Relaxed structures: TaWS2Se2

In TaWS2Se2, one Se atom in 8 (next to 3 W) was replaced by As or Bi. All runs used one cell of 24 atoms, in which the atoms and the lattice relaxed.

As substituting for Se (next to 3 W) in TaWS2Se2 (P3m1), 1 in 8, relaxed in PBE+D3(BJ):
{"group": "P3m1", "cell": {"a": 6.59, "c": 12.272}, "sites": [["As", "1a", 0, 0, 0.3809], ["S", "1a", 0, 0, 0.1174], ["S", "1c", "2/3", "1/3", 0.885], ["S", "3d", 0.1667, 0.3333, 0.886], ["S", "3d", 0.5009, 0.0018, 0.1185], ["Se", "1c", "2/3", "1/3", 0.6182], ["Se", "3d", 0.0008, 0.5004, 0.3775], ["Se", "3d", 0.166, 0.3319, 0.6174], ["Ta", "1a", 0, 0, 0.7604], ["Ta", "3d", 0.0014, 0.5007, 0.7598], ["W", "1c", "2/3", "1/3", 0.2406], ["W", "3d", 0.1654, 0.3308, 0.2401]]}

Bi substituting for Se (next to 3 W) in TaWS2Se2 (P3m1), 1 in 8, relaxed in PBE+D3(BJ):
{"group": "P3m1", "cell": {"a": 6.588, "c": 12.539}, "sites": [["Bi", "1a", 0, 0, 0.4091], ["S", "1a", 0, 0, 0.1138], ["S", "1c", "2/3", "1/3", 0.888], ["S", "3d", 0.0007, 0.5003, 0.114], ["S", "3d", 0.167, 0.334, 0.886], ["Se", "1c", "2/3", "1/3", 0.6223], ["Se", "3d", 0.1677, 0.3354, 0.6249], ["Se", "3d", 0.5003, 0.0007, 0.3685], ["Ta", "1a", 0, 0, 0.7632], ["Ta", "3d", 0.5018, 0.0036, 0.7637], ["W", "1c", "2/3", "1/3", 0.2339], ["W", "3d", 0.165, 0.33, 0.2327]]}
